Orthorhombic BaSr2VAs3 from first principles

The starting structure is that of Sr3AlAs3 (Cmce), with Al replaced by V, and the Sr on one of its sites replaced by Ba.

Method
VASP relaxed the atoms and the lattice in PBE, with PBE PAW potentials (V_pv, As, Sr_sv, Ba_sv_GW), a 520 eV cutoff, Gaussian smearing of 0.1 eV and 4×4×2 k-points along the computed cell's own vectors. The spins are collinear and spin–orbit coupling is left out, so no moment has an orbital part. An atom's moment is the part within a sphere round it, so the atoms' moments needn't add up to the cell's. In a test, such moments on V to Ni lay typically 0.2 to 0.4 μB from measured ordered moments. In a test, a search of spin orders like the one below ended with antiparallel spins for three in four known antiferromagnets, and with parallel ones for seven in eight ferromagnets.

Computing times, on virtual CPUs of a shared Intel Xeon server
Method | k-points | Work | Runs | Total CPU time
PBE (VASP) | 4×4×2 | 1 cell of 28 atoms, relaxed | 5 | 17 h
A total includes any relaxation, mostly from another method's geometry, and further runs for band edges, spin states, other properties or references, whose cells and meshes can differ.

The PBE formation energy is against the pure elements, each relaxed by the same method, and has no fitted corrections. In a test on known compounds, such values lay typically 0.05 eV per atom from measured enthalpies, and over 0.18 in one case of ten. It doesn't show whether the crystal is stable against other compounds.

Structure
The crystal is orthorhombic (Cmce). Its 28-atom cell in fractional coordinates:
a, b, c = 10.303, 10.303, 12.972 Å; α, β, γ = 90°, 90°, 38.36°
V 0.919 0.919 0
V 0.419 0.419 0.5
V 0.081 0.081 0
V 0.581 0.581 0.5
As 0.7836 0.2164 0.09
As 0.2164 0.7836 0.91
As 0.7164 0.2836 0.59
As 0.2836 0.7164 0.41
As 0.3474 0.9698 0.1188
As 0.9698 0.3474 0.8812
As 0.4698 0.8474 0.6188
As 0.8474 0.4698 0.3812
As 0.6526 0.0302 0.8812
As 0.0302 0.6526 0.1188
As 0.5302 0.1526 0.3812
As 0.1526 0.5302 0.6188
Sr 0.513 0.1289 0.1306
Sr 0.1289 0.513 0.8694
Sr 0.6289 0.013 0.6306
Sr 0.013 0.6289 0.3694
Sr 0.487 0.8711 0.8694
Sr 0.8711 0.487 0.1306
Sr 0.3711 0.987 0.3694
Sr 0.987 0.3711 0.6306
Ba 0.8395 0.1605 0.3359
Ba 0.1605 0.8395 0.6641
Ba 0.6605 0.3395 0.8359
Ba 0.3395 0.6605 0.1641

Spin moments in μB, in the same order of atoms:
PBE: 1.75 1.75 1.75 1.75 −0.08 −0.08 −0.08 −0.08 −0.05 −0.05 −0.05 −0.05 −0.05 −0.05 −0.05 −0.05 0.02 0.02 0.02 0.02 0.02 0.02 0.02 0.02 0.01 0.01 0.01 0.01

Results
Net spin moment of the 28-atom cell: PBE gives 8.00 μB
Formation energy: PBE gives −0.899 eV/atom
Volume: PBE gives 30.52 Å³ per atom

In PBE the state given has parallel spins, and no gap or one of under 0.1 eV. Its spins started with sizes of 2.5 μB on V. The crystal was first relaxed from a start with parallel spins, and two other patterns of signs were then tried at that geometry. The first state is the one given. The nearest other had antiparallel spins that cancel, and lay 16 meV per atom of V above it. An order that wasn't tried may lie lower. The relaxation kept the symmetry of the atoms and their starting spins. Any distortions of under 0.02 Å were then averaged out.